Relaxed structures: HgTe

The crystal structure of HgTe was changed from wurtzite to rocksalt, Cmc21 or NiAs type. The composition was held, and the atoms and the lattice relaxed within each structure's symmetry.

HgTe (P63/mmc), unstable to distortion according to a learned potential, relaxed in PBEsol (VASP):
{"group": "P6_3/mmc", "cell": {"a": 4.173, "c": 7.317}, "sites": [["Hg", "2a", 0, 0, 0], ["Te", "2c", "1/3", "2/3", 0.25]]}
